Computed properties of CeFeCoP2 (I-4m2)

The starting structure is that of CeCo2P2 (I4/mmm), with half of the Co replaced by Fe in one ordered arrangement.

Structure relaxed by PBE in the program VASP. Relaxed separately: the machine-learned potential PET-OMat-S.

Computing times, on virtual CPUs of a shared server
Method | k-points | One run
PBE (VASP) | 10×10×10 | 3.7 min on 2 CPUs
PET-OMat-S | n/a | under 1 s on 1 CPU
One run is the wall time to compute the 5-atom cell from scratch, at fixed geometry with those k-points, plus any analysis of its bands, orbitals and charges, which differs between methods.

The density of states is a broadened average over interpolated bands, and can be 20% or more from the value at the Fermi level itself. The properties listed below are for a state with no moment on Co or Fe. The formation energy's elemental references include orthorhombic P.

{"space_group": "I-4m2 (No. 119)", "abc_angstrom": [3.721, 3.721, 10.845], "angles": [90, 90, 90], "sites": [["P", "4e", 0, 0, 0.3584], ["Fe", "2c", 0, 0.5, 0.25], ["Co", "2d", 0.5, 0, 0.25], ["Ce", "2a", 0, 0, 0]]}

Property | Method and value
Formation energy (eV/atom) | PBE gives −1.009, PET-OMat-S gives −1.006
Volume per atom (Å³) | PBE gives 15.02, PET-OMat-S gives 14.93
Bulk modulus (GPa) | PET-OMat-S gives 111
Density of states at E_F (states/eV per atom) | PBE gives 1.25

It has no band gap in PBE, and the states at the Fermi level are mainly Ce f.

At 0 K, PET-OMat-S finds no imaginary vibration in a supercell of 40 atoms.